Relaxed structures: SnPb2CGe2

Films of SnPb2CGe2 with (100) faces were cut to different thicknesses. Each has the bulk's composition, and bare surfaces. Indices refer to the conventional cell of the ordered crystal (I-4m2). The in-plane lattice was held at the bulk's, and all atoms relaxed.

The (100) surface of SnPb2CGe2 (I-4m2), 4.2 Å film, relaxed in PBEsol:
12
Lattice="4.1523 0 0 0 18.0763 0 0 0 15.0773" pbc="T T F"
Ge 0 10.098 5.255
Ge 0 17.475 5.887
Pb 2.076 11.694 6.104
C 2.076 13.815 6.453
Pb 0 14.796 6.476
Sn 2.076 17.984 7.467
Sn 0 8.946 7.61
C 0 4.777 8.625
Pb 2.076 5.758 8.601
Pb 0 2.656 8.974
Ge 2.076 8.437 9.19
Ge 2.076 1.06 9.822

The (100) surface of SnPb2CGe2 (I-4m2), 6.2 Å film, relaxed in PBEsol:
18
Lattice="4.1523 0 0 0 18.0763 0 0 0 17.1545" pbc="T T F"
Ge 0 10.612 5.937
Ge 0 15.616 5.901
Pb 2.076 6.392 6.734
Pb 2.076 12.237 6.736
Sn 2.076 16.95 6.829
C 0 5.737 7.94
Ge 2.076 0.838 8.577
Pb 0 2.613 8.577
Ge 2.076 8.433 8.577
Sn 0 10.06 8.577
C 2.076 13.497 8.577
Pb 0 14.75 8.577
C 0 5.737 9.215
Sn 2.076 16.95 10.326
Pb 2.076 6.392 10.42
Pb 2.076 12.237 10.418
Ge 0 10.612 11.217
Ge 0 15.616 11.253

The (100) surface of SnPb2CGe2 (I-4m2), 8.3 Å film, relaxed in PBEsol:
24
Lattice="4.1523 0 0 0 18.0763 0 0 0 19.2318" pbc="T T F"
Pb 2.076 5.595 6.008
Ge 0 11.296 6.072
Ge 0 15.585 6.566
C 0 4.895 6.851
Sn 2.076 17.105 7.214
Pb 2.076 12.615 7.373
Ge 2.076 7.802 7.781
Sn 0 9.466 8.072
Pb 0 3.115 8.197
Ge 2.076 1.269 8.617
C 2.076 13.737 9.332
Pb 0 15.016 9.375
C 0 4.699 9.9
Pb 2.076 5.978 9.857
Ge 0 10.307 10.614
Pb 2.076 12.153 11.035
Sn 2.076 0.428 11.16
Ge 0 16.84 11.451
Pb 0 3.577 11.858
Sn 0 8.067 12.018
C 2.076 13.933 12.38
Ge 2.076 6.547 12.666
Ge 2.076 2.258 13.16
Pb 0 14.633 13.224
